Relaxed structures from a DFT study of V on In's site in In2O3 (Ia-3); C2-symmetric In site

They can include metastable forms, forms that only their symmetry keeps from distorting, and reference structures, such as a clean host or a free molecule. Many lattices were held, and may come from another functional.

A supercell with the defect (31 In, 48 O and 1 V atoms, charge +2), relaxed in r2SCAN:
80
Lattice="0 0 -10.1756 0 10.1756 0 10.1756 0 0" pbc="T T T"
In 2.508 2.883 -10.155
In 5.114 10.123 -10.149
O 6.497 3.722 -9.18
O 1.424 6.502 -9.18
O 8.828 8.83 -9.193
O 3.407 1.133 -8.918
O 6.052 6.504 -8.863
O 9.202 1.419 -8.84
O 0.962 3.703 -8.836
O 8.823 6.055 -8.75
O 4.073 8.789 -8.815
O 6.392 0.972 -8.738
O 3.736 4.024 -8.733
O 1.49 9.322 -8.588
In 5.098 2.533 -7.908
In 10.147 7.592 -7.939
V 2.757 0 -7.632
In 7.98 0 -7.632
In 2.212 5.088 -7.632
In 7.278 5.088 -7.632
In 5.097 7.643 -7.356
In 10.148 2.584 -7.324
O 1.491 0.854 -6.673
O 4.073 1.386 -6.451
O 8.823 4.121 -6.514
O 3.736 6.152 -6.53
O 6.392 9.203 -6.525
O 6.051 3.671 -6.401
O 0.962 6.472 -6.427
O 9.202 8.757 -6.423
O 3.408 9.042 -6.346
O 8.829 1.346 -6.071
O 1.424 3.673 -6.083
O 6.497 6.453 -6.084
In 5.115 0.052 -5.115
In 2.591 2.22 -5.074
In 7.648 2.896 -5.079
In 5.1 5.125 -5.072
In 10.172 5.069 -5.074
In 2.508 7.293 -5.109
In 7.62 7.962 -5.075
In 10.168 10.158 -5.061
O 6.542 1.354 -4.117
O 3.675 3.773 -4.107
O 8.748 6.428 -4.116
O 1.454 8.835 -4.117
O 1.003 1.415 -3.792
O 4.093 6.565 -3.776
O 6.03 8.773 -3.773
O 3.77 0.969 -3.678
O 9.213 3.652 -3.746
O 6.431 4.123 -3.653
O 1.338 6.06 -3.665
O 8.837 9.191 -3.647
In 5.106 2.554 -2.874
In 0.007 7.626 -2.872
In 2.238 0 -2.544
In 7.287 0 -2.544
In 2.877 5.088 -2.544
In 7.978 5.088 -2.544
In 0.007 2.55 -2.216
In 5.106 7.621 -2.214
O 8.837 0.985 -1.441
O 1.338 4.115 -1.423
O 6.432 6.053 -1.435
O 3.77 9.207 -1.412
O 6.03 1.402 -1.315
O 4.092 3.611 -1.313
O 9.214 6.524 -1.342
O 1.002 8.761 -1.295
O 1.454 1.34 -0.971
O 8.748 3.748 -0.972
O 3.676 6.403 -0.981
O 6.542 8.821 -0.97
In 10.168 0.018 -0.026
In 7.62 2.214 -0.013
In 5.1 5.051 -0.016
In 10.172 5.107 -0.014
In 7.648 7.28 -0.008
In 2.591 7.955 -0.015

A supercell with the defect (63 In, 96 O and 1 V atoms, charge +2), relaxed in r2SCAN:
160
Lattice="-10.1756 -10.1756 0 -10.1756 0 -10.1756 0 -10.1756 -10.1756" pbc="T T T"
O -11.522 -11.529 -19.375
O -14.305 -13.852 -19.013
O -16.62 -16.351 -18.921
In -13.071 -15.271 -17.804
In -12.365 -10.176 -17.808
In -15.268 -12.722 -17.469
In -10.207 -7.594 -17.491
O -8.688 -9.319 -16.855
O -16.609 -14.316 -16.703
O -13.902 -11.147 -16.691
O -16.286 -18.961 -16.623
O -14.295 -16.695 -16.581
O -11.124 -11.588 -16.606
O -18.943 -16.683 -16.251
O -13.84 -13.917 -16.241
O -11.522 -8.823 -16.24
In -15.249 -20.3 -15.283
In -12.709 -17.459 -15.255
In -15.255 -15.25 -15.251
In -17.814 -13.067 -15.266
In -12.723 -12.382 -15.259
In -10.183 -5.092 -15.256
In -10.18 -10.193 -15.244
In -7.594 -7.961 -15.247
O -13.833 -18.997 -14.291
O -16.68 -16.601 -14.285
O -11.601 -13.92 -14.296
O -8.716 -11.509 -14.318
O -13.823 -8.832 -14.293
O -9.186 -8.756 -13.982
O -11.144 -16.692 -13.918
O -16.243 -13.833 -13.924
O -14.289 -11.597 -13.921
O -11.147 -6.523 -13.924
O -13.916 -16.231 -13.831
O -19.014 -14.297 -13.839
O -8.839 -14.288 -13.839
O -11.511 -11.153 -13.833
O -6.421 -9.215 -13.847
In -10.176 -12.727 -13.06
In -15.25 -17.796 -13.05
In -17.469 -15.263 -12.72
In -12.374 -15.263 -12.72
In -13.068 -10.178 -12.719
In -7.961 -10.177 -12.713
In -2.893 -10.173 -12.72
In -12.383 -5.088 -12.72
In -10.176 -17.8 -12.379
In -15.25 -12.731 -12.39
In -5.092 -12.719 -12.376
In -10.178 -7.632 -12.389
O -11.511 -19.374 -11.606
O -8.839 -16.239 -11.6
O -13.917 -14.296 -11.608
O -6.427 -11.153 -11.596
O -16.596 -11.137 -11.592
O -11.532 -9.196 -11.612
O -8.838 -6.054 -11.601
O -11.145 -13.836 -11.521
O -19.361 -11.595 -11.458
O -9.201 -11.596 -11.534
O -14.334 -8.767 -11.492
O -4.114 -8.754 -11.518
O -6.067 -6.519 -11.515
O -11.148 -3.654 -11.516
O -16.68 -13.926 -11.154
O -8.76 -8.825 -11.172
O -11.612 -6.428 -11.151
O -11.601 -16.607 -11.143
O -6.516 -13.941 -11.149
O -13.833 -11.53 -11.148
O -3.647 -11.519 -11.147
In -10.18 -20.334 -10.195
In -7.67 -17.469 -10.159
In -15.255 -15.277 -10.188
In -10.18 -15.249 -10.181
In -12.709 -13.068 -10.184
In -17.769 -12.391 -10.192
In -7.632 -12.38 -10.174
In -15.249 -10.227 -10.156
In -10.188 -10.175 -10.182
In -5.087 -10.175 -10.169
In -12.737 -7.968 -10.184
In -2.548 -7.969 -10.18
In -7.638 -7.285 -10.173
In -15.267 -5.112 -10.179
In -10.183 -5.083 -10.183
In -12.723 -2.891 -10.177
O -8.739 -13.925 -9.197
O -11.618 -11.511 -9.199
O -6.516 -8.823 -9.205
O -13.858 -6.45 -9.185
O -3.664 -6.434 -9.198
O -8.767 -3.669 -9.188
O -14.295 -13.831 -8.858
O -16.947 -9.05 -8.916
O -9.219 -16.675 -8.834
O -16.287 -11.566 -8.816
O -6.062 -11.598 -8.831
O -8.844 -11.146 -8.755
O -0.949 -8.763 -8.834
O -11.181 -8.744 -8.837
O -9.208 -6.488 -8.834
O -11.534 -4.123 -8.752
O -11.521 -14.288 -8.746
O -13.989 -9.203 -8.74
O -3.727 -9.204 -8.748
O -6.433 -6.036 -8.737
O -8.687 -0.857 -8.586
In -10.181 -12.72 -7.967
In -5.092 -7.63 -7.97
In -15.258 -7.644 -7.909
In -10.207 -2.582 -7.949
In -7.974 -15.277 -7.632
V -17.597 -10.176 -7.632
In -12.393 -10.176 -7.632
In -7.297 -10.176 -7.632
In -7.974 -5.075 -7.632
In -2.896 -5.08 -7.636
In -5.082 -2.531 -7.353
In -10.181 -7.632 -7.296
O -13.989 -11.147 -6.524
O -8.844 -9.205 -6.509
O -11.52 -6.063 -6.517
O -1.359 -6.052 -6.511
O -6.445 -4 -6.518
O -9.209 -13.863 -6.43
O -11.181 -11.607 -6.427
O -6.062 -8.754 -6.433
O -4.129 -6.499 -6.426
O -9.219 -3.676 -6.429
O -6.773 -1.125 -6.348
O -6.515 -11.529 -6.059
O -11.618 -8.841 -6.064
O -8.739 -6.426 -6.066
O -3.683 -3.725 -6.078
In -12.737 -12.384 -5.079
In -10.188 -10.176 -5.082
In -5.087 -10.176 -5.095
In -7.632 -7.971 -5.09
In -2.547 -7.285 -5.087
In -10.18 -5.103 -5.082
In -5.091 -5.063 -5.084
In -7.67 -2.882 -5.104
O -8.76 -11.526 -4.092
O -6.516 -6.411 -4.115
O -1.437 -3.748 -4.112
O -6.083 -3.618 -3.77
O -4.158 -1.408 -3.772
O -11.532 -11.155 -3.652
O -6.427 -9.198 -3.668
O -9.202 -8.755 -3.73
O -3.754 -6.056 -3.659
In -10.178 -12.719 -2.875
In -5.092 -7.632 -2.888
In -7.961 -10.175 -2.55
In -7.299 -5.088 -2.544
O -3.754 -4.119 -1.429
O -6.083 -6.558 -1.318
O -8.716 -8.843 -0.945

A supercell with the defect (31 In, 48 O and 1 V atoms, charge +2), relaxed in HSE06:
80
Lattice="0 0 -10.1514 0 10.1514 0 10.1514 0 0" pbc="T T T"
In 2.489 2.879 -10.131
In 5.101 10.087 -10.125
O 6.47 3.711 -9.155
O 1.409 6.489 -9.157
O 8.804 8.808 -9.168
O 3.383 1.12 -8.876
O 9.168 1.415 -8.82
O 0.95 3.697 -8.815
O 6.033 6.482 -8.842
O 4.065 8.75 -8.814
O 6.365 0.97 -8.717
O 3.715 4.008 -8.713
O 8.791 6.041 -8.731
O 1.487 9.298 -8.557
In 5.076 2.527 -7.883
In 10.109 7.567 -7.92
V 2.724 0 -7.613
In 7.955 0 -7.614
In 2.197 5.076 -7.614
In 7.248 5.076 -7.613
In 10.109 2.585 -7.307
In 5.076 7.624 -7.344
O 1.488 0.853 -6.668
O 8.791 4.111 -6.496
O 3.715 6.143 -6.514
O 6.365 9.181 -6.511
O 4.065 1.401 -6.415
O 6.033 3.668 -6.385
O 0.951 6.454 -6.412
O 9.168 8.737 -6.408
O 3.383 9.031 -6.351
O 8.805 1.344 -6.059
O 1.409 3.663 -6.07
O 6.47 6.44 -6.071
In 5.101 0.064 -5.103
In 2.582 2.22 -5.057
In 7.621 2.893 -5.066
In 5.08 5.116 -5.059
In 10.138 5.057 -5.06
In 2.489 7.272 -5.097
In 7.59 7.944 -5.063
In 10.13 10.131 -5.043
O 6.523 1.355 -4.102
O 3.66 3.769 -4.091
O 8.717 6.413 -4.104
O 1.44 8.813 -4.105
O 0.995 1.409 -3.787
O 4.072 6.552 -3.77
O 6.009 8.756 -3.766
O 3.755 0.971 -3.664
O 9.182 3.645 -3.737
O 1.325 6.047 -3.656
O 6.407 4.111 -3.644
O 8.806 9.165 -3.637
In 5.085 2.548 -2.864
In 10.15 7.607 -2.865
In 2.226 0 -2.538
In 7.26 0 -2.538
In 2.863 5.076 -2.538
In 7.951 5.076 -2.538
In 10.149 2.544 -2.211
In 5.085 7.603 -2.212
O 8.806 0.986 -1.439
O 1.325 4.104 -1.419
O 6.407 6.04 -1.432
O 3.755 9.18 -1.413
O 6.009 1.395 -1.309
O 4.072 3.6 -1.306
O 9.182 6.507 -1.339
O 0.995 8.742 -1.289
O 1.441 1.338 -0.97
O 8.717 3.739 -0.972
O 3.661 6.383 -0.985
O 6.523 8.796 -0.973
In 10.13 0.02 -0.033
In 7.59 2.208 -0.013
In 5.08 5.036 -0.017
In 10.138 5.094 -0.016
In 7.621 7.258 -0.01
In 2.582 7.931 -0.019

A supercell with the defect (31 In, 48 O and 1 V atoms, charge +2), relaxed in PBEsol:
80
Lattice="0 0 -10.1698 0 10.1698 0 10.1698 0 0" pbc="T T T"
In 2.498 2.881 -10.148
In 5.104 10.116 -10.141
O 6.482 3.719 -9.172
O 1.414 6.498 -9.175
O 8.812 8.824 -9.187
O 3.396 1.13 -8.909
O 6.042 6.497 -8.857
O 9.187 1.416 -8.834
O 0.955 3.702 -8.829
O 4.056 8.787 -8.807
O 6.381 0.974 -8.735
O 3.726 4.02 -8.73
O 8.81 6.054 -8.747
O 1.476 9.316 -8.585
In 5.086 2.531 -7.903
In 10.135 7.59 -7.939
V 2.743 0 -7.628
In 7.969 0 -7.627
In 2.201 5.085 -7.627
In 7.264 5.085 -7.627
In 5.085 7.639 -7.353
In 10.135 2.58 -7.315
O 1.477 0.855 -6.667
O 4.056 1.382 -6.45
O 8.81 4.116 -6.508
O 3.726 6.15 -6.525
O 6.38 9.195 -6.52
O 6.041 3.672 -6.397
O 0.955 6.467 -6.426
O 9.187 8.754 -6.42
O 3.397 9.04 -6.347
O 8.813 1.346 -6.068
O 1.415 3.672 -6.079
O 6.483 6.451 -6.082
In 5.104 0.054 -5.114
In 2.582 2.217 -5.07
In 7.634 2.897 -5.076
In 5.089 5.124 -5.068
In 10.158 5.066 -5.071
In 2.498 7.289 -5.107
In 7.607 7.96 -5.073
In 10.154 10.154 -5.059
O 6.528 1.354 -4.112
O 3.668 3.77 -4.103
O 8.736 6.425 -4.113
O 1.442 8.831 -4.114
O 0.996 1.413 -3.787
O 4.08 6.56 -3.773
O 6.019 8.769 -3.771
O 3.759 0.969 -3.677
O 9.198 3.652 -3.743
O 6.419 4.12 -3.653
O 1.33 6.059 -3.666
O 8.823 9.185 -3.647
In 5.094 2.553 -2.874
In 10.168 7.622 -2.874
In 2.226 0 -2.542
In 7.272 0 -2.542
In 2.869 5.085 -2.543
In 7.967 5.085 -2.543
In 10.168 2.548 -2.212
In 5.094 7.617 -2.211
O 8.823 0.985 -1.438
O 1.33 4.111 -1.419
O 6.42 6.05 -1.432
O 3.759 9.201 -1.409
O 6.019 1.399 -1.314
O 4.079 3.61 -1.313
O 9.199 6.519 -1.342
O 0.995 8.757 -1.297
O 1.443 1.338 -0.97
O 8.736 3.745 -0.973
O 3.669 6.4 -0.983
O 6.527 8.815 -0.972
In 10.154 0.016 -0.025
In 7.607 2.21 -0.013
In 5.089 5.046 -0.017
In 10.158 5.104 -0.014
In 7.634 7.273 -0.009
In 2.582 7.952 -0.015
